Relaxed structures: SnSi3

In SnSi3, a fraction x of the Si atoms was replaced by Ge. Every composition used one cell of 8 atoms with 6 of these sites, and the atoms and the lattice relaxed.

SnSi3 (Cm), relaxed in r2SCAN (our DFT code):
{"group": "Cm", "cell": {"a": 13.382, "b": 4.037, "c": 7.028, "beta": 99.8}, "sites": [["Si", "2a", 0.0605, 0.5, 0.1791], ["Si", "2a", 0.1138, 0, 0.3518], ["Si", "2a", 0.136, 0.5, 0.8982], ["Si", "2a", 0.3154, 0.5, 0.9452], ["Si", "2a", 0.369, 0.5, 0.6441], ["Si", "2a", 0.3808, 0, 0.1074], ["Sn", "2a", 0.0646, 0, 0.6936], ["Sn", "2a", 0.3099, 0, 0.4306]]}

SnSi3 (Cm), relaxed in vdW-DF3-opt2 (Quantum ESPRESSO):
{"group": "Cm", "cell": {"a": 13.419, "b": 4.048, "c": 7.045, "beta": 99.82}, "sites": [["Si", "2a", 0.0605, 0.5, 0.1794], ["Si", "2a", 0.1139, 0, 0.3523], ["Si", "2a", 0.1359, 0.5, 0.8981], ["Si", "2a", 0.3154, 0.5, 0.9454], ["Si", "2a", 0.369, 0.5, 0.6437], ["Si", "2a", 0.3808, 0, 0.1073], ["Sn", "2a", 0.0646, 0, 0.6937], ["Sn", "2a", 0.3099, 0, 0.4301]]}

SnSi3 (Cm), relaxed in CAM-B3LYP (our DFT code):
{"group": "Cm", "cell": {"a": 13.374, "b": 4.029, "c": 7.027, "beta": 99.8}, "sites": [["Si", "2a", 0.0607, 0.5, 0.1796], ["Si", "2a", 0.1146, 0, 0.3535], ["Si", "2a", 0.1352, 0.5, 0.8965], ["Si", "2a", 0.3153, 0.5, 0.9442], ["Si", "2a", 0.3694, 0.5, 0.6429], ["Si", "2a", 0.3804, 0, 0.1088], ["Sn", "2a", 0.0644, 0, 0.6932], ["Sn", "2a", 0.31, 0, 0.4314]]}

SnSi2Ge (Cm), relaxed in r2SCAN (our DFT code):
{"group": "Cm", "cell": {"a": 13.509, "b": 4.074, "c": 7.103, "beta": 99.9}, "sites": [["Ge", "2a", 0.0598, 0.5, 0.1787], ["Ge", "2a", 0.37, 0.5, 0.6446], ["Si", "2a", 0.1151, 0, 0.3554], ["Si", "2a", 0.1366, 0.5, 0.8949], ["Si", "2a", 0.3144, 0.5, 0.9473], ["Si", "2a", 0.3778, 0, 0.1071], ["Sn", "2a", 0.0672, 0, 0.6938], ["Sn", "2a", 0.3093, 0, 0.4282]]}

SnSi2Ge (Cm), relaxed in PBEsol (our DFT code):
{"group": "Cm", "cell": {"a": 13.478, "b": 4.065, "c": 7.084, "beta": 99.91}, "sites": [["Ge", "2a", 0.0597, 0.5, 0.1789], ["Ge", "2a", 0.3699, 0.5, 0.6446], ["Si", "2a", 0.115, 0, 0.3554], ["Si", "2a", 0.1367, 0.5, 0.8953], ["Si", "2a", 0.3143, 0.5, 0.9479], ["Si", "2a", 0.3778, 0, 0.1066], ["Sn", "2a", 0.0673, 0, 0.694], ["Sn", "2a", 0.3092, 0, 0.4274]]}

SnSi2Ge (Cm), relaxed in vdW-DF3-opt2 (Quantum ESPRESSO):
{"group": "Cm", "cell": {"a": 13.534, "b": 4.082, "c": 7.115, "beta": 99.91}, "sites": [["Ge", "2a", 0.06, 0.5, 0.1792], ["Ge", "2a", 0.3698, 0.5, 0.6439], ["Si", "2a", 0.1151, 0, 0.3556], ["Si", "2a", 0.1363, 0.5, 0.8952], ["Si", "2a", 0.3144, 0.5, 0.9472], ["Si", "2a", 0.3782, 0, 0.1071], ["Sn", "2a", 0.0668, 0, 0.6938], ["Sn", "2a", 0.3094, 0, 0.4281]]}

SnSi2Ge (Cm), relaxed in HSE06 (our DFT code):
{"group": "Cm", "cell": {"a": 13.504, "b": 4.072, "c": 7.099, "beta": 99.91}, "sites": [["Ge", "2a", 0.0598, 0.5, 0.1789], ["Ge", "2a", 0.3701, 0.5, 0.6442], ["Si", "2a", 0.1152, 0, 0.3559], ["Si", "2a", 0.1365, 0.5, 0.8947], ["Si", "2a", 0.3143, 0.5, 0.9473], ["Si", "2a", 0.3776, 0, 0.1072], ["Sn", "2a", 0.0673, 0, 0.6939], ["Sn", "2a", 0.3092, 0, 0.4279]]}

SnSi2Ge (Cm), relaxed in LDA (CP2K):
{"group": "Cm", "cell": {"a": 13.323, "b": 4.021, "c": 6.994, "beta": 99.96}, "sites": [["Ge", "2a", 0.06, 0.5, 0.1795], ["Ge", "2a", 0.3701, 0.5, 0.6429], ["Si", "2a", 0.1157, 0, 0.3566], ["Si", "2a", 0.1358, 0.5, 0.8939], ["Si", "2a", 0.3142, 0.5, 0.9469], ["Si", "2a", 0.3778, 0, 0.1078], ["Sn", "2a", 0.0669, 0, 0.6938], ["Sn", "2a", 0.3095, 0, 0.4285]]}

Sn2Si3Ge3 (Cm), relaxed in r2SCAN (our DFT code):
{"group": "Cm", "cell": {"a": 13.553, "b": 4.09, "c": 7.132, "beta": 99.85}, "sites": [["Ge", "2a", 0.1132, 0, 0.351], ["Ge", "2a", 0.1363, 0.5, 0.8995], ["Ge", "2a", 0.369, 0.5, 0.644], ["Si", "2a", 0.058, 0.5, 0.178], ["Si", "2a", 0.3169, 0.5, 0.9489], ["Si", "2a", 0.3807, 0, 0.1075], ["Sn", "2a", 0.0652, 0, 0.6936], ["Sn", "2a", 0.3105, 0, 0.4274]]}

Sn2Si3Ge3 (Cm), relaxed in PBEsol (our DFT code):
{"group": "Cm", "cell": {"a": 13.526, "b": 4.083, "c": 7.115, "beta": 99.87}, "sites": [["Ge", "2a", 0.113, 0, 0.3509], ["Ge", "2a", 0.1365, 0.5, 0.9001], ["Ge", "2a", 0.3689, 0.5, 0.6438], ["Si", "2a", 0.0579, 0.5, 0.1783], ["Si", "2a", 0.3171, 0.5, 0.9495], ["Si", "2a", 0.3808, 0, 0.1069], ["Sn", "2a", 0.0653, 0, 0.694], ["Sn", "2a", 0.3105, 0, 0.4264]]}

Sn2Si3Ge3 (Cm), relaxed in vdW-DF3-opt2 (Quantum ESPRESSO):
{"group": "Cm", "cell": {"a": 13.577, "b": 4.097, "c": 7.141, "beta": 99.88}, "sites": [["Ge", "2a", 0.1134, 0, 0.3518], ["Ge", "2a", 0.1362, 0.5, 0.8991], ["Ge", "2a", 0.369, 0.5, 0.6434], ["Si", "2a", 0.0584, 0.5, 0.1785], ["Si", "2a", 0.3168, 0.5, 0.9485], ["Si", "2a", 0.3807, 0, 0.1075], ["Sn", "2a", 0.0651, 0, 0.6938], ["Sn", "2a", 0.3104, 0, 0.4274]]}

Sn2Si3Ge3 (Cm), relaxed in HSE06 (our DFT code):
{"group": "Cm", "cell": {"a": 13.553, "b": 4.09, "c": 7.131, "beta": 99.86}, "sites": [["Ge", "2a", 0.1133, 0, 0.3514], ["Ge", "2a", 0.1362, 0.5, 0.8993], ["Ge", "2a", 0.3691, 0.5, 0.6436], ["Si", "2a", 0.0579, 0.5, 0.1782], ["Si", "2a", 0.317, 0.5, 0.9491], ["Si", "2a", 0.3806, 0, 0.1077], ["Sn", "2a", 0.0653, 0, 0.6937], ["Sn", "2a", 0.3105, 0, 0.427]]}

Sn2Si3Ge3 (Cm), relaxed in CAM-B3LYP (our DFT code):
{"group": "Cm", "cell": {"a": 13.544, "b": 4.081, "c": 7.129, "beta": 99.86}, "sites": [["Ge", "2a", 0.1141, 0, 0.3528], ["Ge", "2a", 0.1354, 0.5, 0.8974], ["Ge", "2a", 0.3695, 0.5, 0.6428], ["Si", "2a", 0.0584, 0.5, 0.1786], ["Si", "2a", 0.3167, 0.5, 0.9477], ["Si", "2a", 0.3802, 0, 0.1091], ["Sn", "2a", 0.065, 0, 0.6931], ["Sn", "2a", 0.3106, 0, 0.4285]]}

Sn2Si3Ge3 (Cm), relaxed in LDA (CP2K):
{"group": "Cm", "cell": {"a": 13.364, "b": 4.036, "c": 7.018, "beta": 99.92}, "sites": [["Ge", "2a", 0.1139, 0, 0.3526], ["Ge", "2a", 0.1356, 0.5, 0.898], ["Ge", "2a", 0.3694, 0.5, 0.6425], ["Si", "2a", 0.0583, 0.5, 0.1789], ["Si", "2a", 0.3166, 0.5, 0.9483], ["Si", "2a", 0.3804, 0, 0.1082], ["Sn", "2a", 0.0651, 0, 0.6938], ["Sn", "2a", 0.3106, 0, 0.4278]]}

Sn2SiGe5 (Cm), relaxed in r2SCAN (our DFT code):
{"group": "Cm", "cell": {"a": 13.727, "b": 4.141, "c": 7.203, "beta": 99.89}, "sites": [["Ge", "2a", 0.0606, 0.5, 0.179], ["Ge", "2a", 0.1158, 0, 0.3577], ["Ge", "2a", 0.1364, 0.5, 0.8927], ["Ge", "2a", 0.3699, 0.5, 0.644], ["Ge", "2a", 0.3776, 0, 0.1071], ["Si", "2a", 0.3147, 0.5, 0.9429], ["Sn", "2a", 0.0644, 0, 0.6939], ["Sn", "2a", 0.3105, 0, 0.4326]]}

Sn2SiGe5 (Cm), relaxed in PBEsol (our DFT code):
{"group": "Cm", "cell": {"a": 13.704, "b": 4.136, "c": 7.193, "beta": 99.89}, "sites": [["Ge", "2a", 0.0606, 0.5, 0.1792], ["Ge", "2a", 0.1157, 0, 0.3578], ["Ge", "2a", 0.1366, 0.5, 0.893], ["Ge", "2a", 0.3698, 0.5, 0.644], ["Ge", "2a", 0.3775, 0, 0.1066], ["Si", "2a", 0.3148, 0.5, 0.9432], ["Sn", "2a", 0.0645, 0, 0.694], ["Sn", "2a", 0.3106, 0, 0.4321]]}

Sn2SiGe5 (Cm), relaxed in vdW-DF3-opt2 (Quantum ESPRESSO):
{"group": "Cm", "cell": {"a": 13.737, "b": 4.145, "c": 7.211, "beta": 99.89}, "sites": [["Ge", "2a", 0.0606, 0.5, 0.1794], ["Ge", "2a", 0.1157, 0, 0.3577], ["Ge", "2a", 0.1362, 0.5, 0.8931], ["Ge", "2a", 0.3699, 0.5, 0.6434], ["Ge", "2a", 0.3778, 0, 0.1073], ["Si", "2a", 0.3148, 0.5, 0.9431], ["Sn", "2a", 0.0644, 0, 0.6939], ["Sn", "2a", 0.3105, 0, 0.4321]]}

Sn2SiGe5 (Cm), relaxed in HSE06 (our DFT code):
{"group": "Cm", "cell": {"a": 13.735, "b": 4.143, "c": 7.205, "beta": 99.89}, "sites": [["Ge", "2a", 0.0606, 0.5, 0.1793], ["Ge", "2a", 0.116, 0, 0.3582], ["Ge", "2a", 0.1363, 0.5, 0.8923], ["Ge", "2a", 0.37, 0.5, 0.6436], ["Ge", "2a", 0.3774, 0, 0.1073], ["Si", "2a", 0.3147, 0.5, 0.9428], ["Sn", "2a", 0.0644, 0, 0.6939], ["Sn", "2a", 0.3106, 0, 0.4327]]}

Sn2SiGe5 (Cm), relaxed in LDA (CP2K):
{"group": "Cm", "cell": {"a": 13.512, "b": 4.079, "c": 7.083, "beta": 99.93}, "sites": [["Ge", "2a", 0.0607, 0.5, 0.1798], ["Ge", "2a", 0.1163, 0, 0.3586], ["Ge", "2a", 0.1356, 0.5, 0.8921], ["Ge", "2a", 0.3701, 0.5, 0.6426], ["Ge", "2a", 0.3777, 0, 0.1078], ["Si", "2a", 0.3146, 0.5, 0.9429], ["Sn", "2a", 0.0644, 0, 0.6938], ["Sn", "2a", 0.3106, 0, 0.4325]]}

SnGe3 (Cm), relaxed in r2SCAN (our DFT code):
{"group": "Cm", "cell": {"a": 13.821, "b": 4.171, "c": 7.246, "beta": 99.92}, "sites": [["Ge", "2a", 0.0611, 0.5, 0.1806], ["Ge", "2a", 0.1167, 0, 0.3578], ["Ge", "2a", 0.1332, 0.5, 0.8914], ["Ge", "2a", 0.3147, 0.5, 0.9434], ["Ge", "2a", 0.3705, 0.5, 0.6393], ["Ge", "2a", 0.3794, 0, 0.1127], ["Sn", "2a", 0.0639, 0, 0.6921], ["Sn", "2a", 0.3105, 0, 0.4327]]}

SnGe3 (Cm), relaxed in PBEsol (our DFT code):
{"group": "Cm", "cell": {"a": 13.794, "b": 4.168, "c": 7.24, "beta": 99.92}, "sites": [["Ge", "2a", 0.0612, 0.5, 0.1809], ["Ge", "2a", 0.1165, 0, 0.3578], ["Ge", "2a", 0.1331, 0.5, 0.8915], ["Ge", "2a", 0.3148, 0.5, 0.9437], ["Ge", "2a", 0.3704, 0.5, 0.6392], ["Ge", "2a", 0.3793, 0, 0.1124], ["Sn", "2a", 0.064, 0, 0.6921], ["Sn", "2a", 0.3105, 0, 0.4322]]}

SnGe3 (Cm), relaxed in vdW-DF3-opt2 (Quantum ESPRESSO):
{"group": "Cm", "cell": {"a": 13.818, "b": 4.175, "c": 7.253, "beta": 99.91}, "sites": [["Ge", "2a", 0.0612, 0.5, 0.1807], ["Ge", "2a", 0.1164, 0, 0.3576], ["Ge", "2a", 0.1332, 0.5, 0.8917], ["Ge", "2a", 0.3148, 0.5, 0.9436], ["Ge", "2a", 0.3704, 0.5, 0.6394], ["Ge", "2a", 0.3794, 0, 0.1124], ["Sn", "2a", 0.064, 0, 0.6922], ["Sn", "2a", 0.3105, 0, 0.4324]]}

SnGe3 (Cm), relaxed in HSE06 (our DFT code):
{"group": "Cm", "cell": {"a": 13.832, "b": 4.173, "c": 7.25, "beta": 99.93}, "sites": [["Ge", "2a", 0.0612, 0.5, 0.1809], ["Ge", "2a", 0.1169, 0, 0.3583], ["Ge", "2a", 0.1329, 0.5, 0.8909], ["Ge", "2a", 0.3147, 0.5, 0.9432], ["Ge", "2a", 0.3706, 0.5, 0.6388], ["Ge", "2a", 0.3792, 0, 0.1129], ["Sn", "2a", 0.0639, 0, 0.6921], ["Sn", "2a", 0.3106, 0, 0.4328]]}

SnGe3 (Cm), relaxed in LDA (CP2K):
{"group": "Cm", "cell": {"a": 13.591, "b": 4.104, "c": 7.122, "beta": 99.95}, "sites": [["Ge", "2a", 0.0612, 0.5, 0.181], ["Ge", "2a", 0.117, 0, 0.3585], ["Ge", "2a", 0.1328, 0.5, 0.8908], ["Ge", "2a", 0.3146, 0.5, 0.9432], ["Ge", "2a", 0.3706, 0.5, 0.6386], ["Ge", "2a", 0.3792, 0, 0.1129], ["Sn", "2a", 0.064, 0, 0.6922], ["Sn", "2a", 0.3106, 0, 0.4327]]}
